Relaxed structures: LaSi

In LaSi, every Si atom was replaced by Cu or Ge. Each began in the structure of LaSi, and the atoms and the lattice relaxed within its symmetry.

LaSi (Pnma), relaxed in r2SCAN (VASP):
{"group": "Pnma", "cell": {"a": 8.494, "b": 4.008, "c": 6.071}, "sites": [["La", "4c", 0.1801, 0.25, 0.1133], ["Si", "4c", 0.0331, 0.25, 0.6161]]}

LaCu (Pnma), relaxed in r2SCAN (VASP):
{"group": "Pnma", "cell": {"a": 7.607, "b": 4.631, "c": 5.588}, "sites": [["Cu", "4c", 0.0327, 0.25, 0.6], ["La", "4c", 0.1757, 0.25, 0.0992]]}

LaGe (Pnma), held on the lattice of LaSi, relaxed in r2SCAN (VASP):
{"group": "Pnma", "cell": {"a": 8.492, "b": 4.008, "c": 6.072}, "sites": [["Ge", "4c", 0.0368, 0.25, 0.6306], ["La", "4c", 0.1804, 0.25, 0.1138]]}
